Crystal record: BaSr4O5 (Immm)

The starting structure is that of SrO (Fm-3m), with 1/5 of the Sr replaced by Ba in one ordered arrangement.

How was it computed?
Quantum ESPRESSO relaxed the cell in PBEsol, with GBRV 1.5 ultrasoft PBEsol pseudopotentials, cutoffs of 40 Ry for the orbitals and 320 Ry for the density, and Gaussian smearing of 0.02 eV. That geometry also served for the hybrid HSE06@PBE (GPAW). A copy was also relaxed with the machine-learned potential MACE-MPA-0+D3(BJ).

Computing times, on virtual CPUs of a shared server
Method | k-points | One run
PBEsol (Quantum ESPRESSO) | 7×7×7 | 1.9 min on 8 CPUs
HSE06@PBE (GPAW) | 4×4×4 | not given
MACE-MPA-0+D3(BJ) | n/a | under 1 s on 1 CPU
One run is the wall time to compute the 10-atom cell from scratch, at fixed geometry with those k-points, plus any analysis of its bands, orbitals and charges, which differs between methods.

Where are the atoms?
Orthorhombic, Immm (No. 71), with a = 3.668 Å, b = 5.215 Å, c = 18.450 Å
O 2a (0, 0, 0), 4i (0, 0, 0.3915), 4i (0, 0, 0.1983)
Sr 4j (1/2, 0, 0.1032), 4j (0, 1/2, 0.2021)
Ba 2d (0, 1/2, 0)

Ba has 6 O at 2.61 to 2.71 Å; Sr has 6 O at 2.52 to 2.64 Å.

What does the calculation predict?
Property | Method and value
Band gap (eV) | PBEsol gives 2.43, HSE06@PBE gives 4.10
Formation energy (eV/atom) | PBEsol gives −2.762, MACE-MPA-0+D3(BJ) gives −2.922
Volume per atom (Å³) | PBEsol gives 17.65, MACE-MPA-0+D3(BJ) gives 17.95
Bulk modulus (GPa) | MACE-MPA-0+D3(BJ) gives 87

In PBEsol the gap is nearly direct; the valence edge is mainly O p; the conduction edge is mainly Sr d and Ba d.

What is known of its stability?
At 0 K, MACE-MPA-0+D3(BJ) finds no imaginary vibration in a supercell of 80 atoms.